YSc4InN6 (P2/m)

YSc4InN6 was derived from YSc4GaN6 (P2/m; itself made from ScN by substitution) by replacing Ga by In.

The geometry is from r2SCAN (VASP, 520 eV cutoff) under symmetry constraints. Single-point runs followed with the hybrid HSE06 (VASP). Values from PBEsol (VASP) follow a separate relaxation.

Computing times, on virtual CPUs of a shared Intel Xeon server
Method | k-points | One run
r2SCAN (VASP) | 5×8×3 | 4.2 min on 2 CPUs
PBEsol (VASP) | 5×8×3 | 4.7 min on 1 CPU
mBJ (VASP) | 5×8×3 | 25 min on 2 CPUs
HSE06 (VASP) | 3×5×2 | 5.8 min on 12 CPUs
One run is the wall time to compute the 12-atom cell from scratch, at fixed geometry with those k-points, plus any analysis of its bands, orbitals and charges, which differs between methods.

The crystal is monoclinic (P2/m). Its primitive cell in POSCAR format:
YSc4InN6
1.0
5.617 0 0.0372
0 3.2606 0
-0.0943 0 7.9943
N Sc In Y
6 4 1 1
Direct
0.3368 0 0.8216
0.8363 0.5 0.8193
0 0 0.5
0.1637 0.5 0.1807
0.5 0.5 0.5
0.6632 0 0.1784
0.6661 0 0.6627
0.8316 0.5 0.339
0.1684 0.5 0.661
0.3339 0 0.3373
0.5 0.5 0
0 0 0

Y has 6 N at 2.36 to 2.37 Å; Sc has 6 N at 2.25 to 2.29 Å; In has 6 N at 2.35 to 2.38 Å.

At 0 K, the machine-learned potential PET-MAD-S 1.6 finds no imaginary vibration in a supercell of 24 atoms.

Property | Method and value
Band gap (eV) | r2SCAN gives 0.92, HSE06 gives 1.56, PBEsol gives 0.42
Formation energy (eV/atom) | r2SCAN gives −1.770, PBEsol gives −1.646
Volume per atom (Å³) | r2SCAN gives 12.20, PBEsol gives 11.94
Harmonic-mean electron mass (m_e) | r2SCAN gives 0.314, PBEsol gives 0.241
Harmonic-mean hole mass (m_e) | r2SCAN gives 0.46, PBEsol gives 0.40

In r2SCAN the gap is direct; the valence edge is mainly N p; the conduction edge is mainly Sc d and Y d.